PtAuGa2 (P-3m1)

The starting structure is a calculated one from the Alexandria database (agm003632198).

The geometry is from r2SCAN (our DFT code, 500 eV cutoff) under symmetry constraints. Values from PBEsol (our DFT code), the machine-learned potential MACE-MPA-0 and the hybrid HSE06 (our DFT code) follow a separate relaxation.

Computing times, on virtual CPUs of a shared AMD EPYC server
Method | k-points | One run
r2SCAN (our DFT code) | 11×11×7 | 36 s on 1 CPU
r2SCAN (VASP) | 11×11×7 | not given
PBEsol (our DFT code) | 11×11×7 | 24 s on 1 CPU
MS-PBEl (VASP) | 11×11×7 | not given
r2SCAN+SOC (our DFT code) | 11×11×7 | 67 s on 1 CPU
HSE06 (our DFT code) | 10×10×7 | 28 s on 6 CPUs
HISS (our DFT code) | 10×10×7 | 32 s on 6 CPUs
MACE-MPA-0 | n/a | under 1 s on 1 CPU
One run is the wall time to compute the 4-atom cell from scratch, at fixed geometry with those k-points, plus any analysis of its bands, orbitals and charges, which differs between methods.

HSE06 tends to make a metal's bands too wide and its moments too large, so a GGA is often nearer to measurement. The density of states is a broadened average over interpolated bands, and can be 20% or more from the value at the Fermi level itself.

The crystal is trigonal (P-3m1). Its primitive cell in POSCAR format:
PtAuGa2
1.0
3.3881 -1.9562 0.0265
3.3881 1.9562 0.0265
-0.0423 0 5.3973
Ga Pt Au
2 1 1
Direct
0.3333 0.3333 0.226
0.6667 0.6667 0.774
0 0 0
0 0 0.5

Method | Formation energy (eV/atom) | Bulk modulus (GPa) | Density of states within 0.4 eV of E_F (states/eV per atom) | Shear modulus (GPa)
r2SCAN | −0.456 | n/a | 0.36 | n/a
PBEsol | −0.430 | 126 | 0.37 | 23
MACE-MPA-0 | −0.453 | 92 | n/a | 20
HSE06 | −0.497 | 116 | 0.31 | 18

At 0 K, PBEsol finds no imaginary vibration at the zone centre, though MACE-MPA-0 finds a vibration that is very soft or unstable.